Relaxed structures: ScAl3O6

In ScAl3O6, one O atom in 24 (site 1 of 2) was replaced by N or F. All runs used one cell of 40 atoms, in which the atoms and the lattice relaxed.

N substituting for O (site 1 of 2) in ScAl3O6 (R3), 1 in 24, spin-polarized, relaxed in PBEsol:
40
Lattice="4.4259 4.9451 2.8465 4.3911 -4.9055 2.8321 4.4245 0.0074 -5.7036" pbc="T T T"
O 5.53 0.583 -4.184
Al 4.138 -0.002 -2.852
Al 6.861 0.028 -2.868
O 7.661 -3.182 -2.798
O 7.689 1.741 -2.804
O 5.519 -1.412 -2.705
O 5.532 0.874 -1.695
Al 6.422 -2.435 -1.443
Sc 9.216 -2.443 -1.427
O 7.671 -0.892 -1.428
O 3.252 -0.738 -1.365
Al 6.431 2.486 -1.424
Sc 9.242 2.508 -1.443
O 7.686 4.03 -1.393
O 9.936 0.621 -1.336
O 7.647 -3.263 -0.131
Al 8.57 0.042 -0.055
O 7.674 1.704 -0.123
Al 2.009 -0.007 -0.002
Sc 4.817 0.019 -0.013
Al 11.276 0.05 -0.004
O 3.26 1.548 0.038
O 5.508 -1.866 0.087
O 9.944 -1.394 0.133
O 5.505 3.077 0.09
O 9.955 0.904 1.14
O 3.247 -0.782 1.314
Al 6.825 -2.472 1.398
Al 4.116 -2.433 1.437
N 7.651 -0.73 1.441
Al 4.137 2.494 1.411
Al 6.867 2.482 1.42
O 5.504 -3.878 1.57
O 5.568 1.027 1.564
O 5.482 -1.602 2.596
O 5.532 3.325 2.575
Sc 9.207 0.088 2.815
Al 6.421 -0.002 2.876
O 7.669 1.605 2.9
O 7.655 -0.762 4.184

F substituting for O (site 1 of 2) in ScAl3O6 (R3), 1 in 24, spin-polarized, relaxed in PBEsol:
40
Lattice="4.4126 4.948 2.8552 4.3919 -4.9165 2.8327 4.4279 -0.0038 -5.7279" pbc="T T T"
O 5.525 0.543 -4.192
Al 6.847 0.012 -2.869
O 7.658 -3.194 -2.815
Al 4.139 0.009 -2.845
O 7.666 1.739 -2.825
O 5.517 -1.417 -2.678
O 5.52 0.87 -1.716
Sc 9.239 -2.465 -1.486
Al 6.405 2.474 -1.455
Al 6.411 -2.459 -1.446
O 7.684 -0.891 -1.42
O 3.236 -0.746 -1.371
Sc 9.211 2.567 -1.45
O 7.657 4.043 -1.388
O 9.94 0.658 -1.333
O 7.636 -3.262 -0.111
Al 8.629 0.074 -0.137
O 7.661 1.666 -0.126
Al 2.007 -0.031 0.021
Sc 4.813 0.004 -0.018
Al 11.281 0.033 -0.012
O 3.253 1.548 0.03
O 5.518 -1.904 0.102
O 9.927 -1.381 0.109
O 5.502 3.03 0.075
O 9.914 0.879 1.129
O 3.237 -0.812 1.33
Al 6.771 -2.558 1.409
Al 4.089 -2.461 1.41
F 7.713 -0.792 1.351
Al 4.127 2.477 1.415
Al 6.843 2.473 1.391
O 5.474 -3.877 1.64
O 5.547 1.023 1.574
O 5.59 -1.556 2.559
O 5.512 3.328 2.552
Sc 9.287 0.049 2.869
Al 6.356 0.08 2.932
O 7.657 1.542 2.855
O 7.647 -0.759 4.14
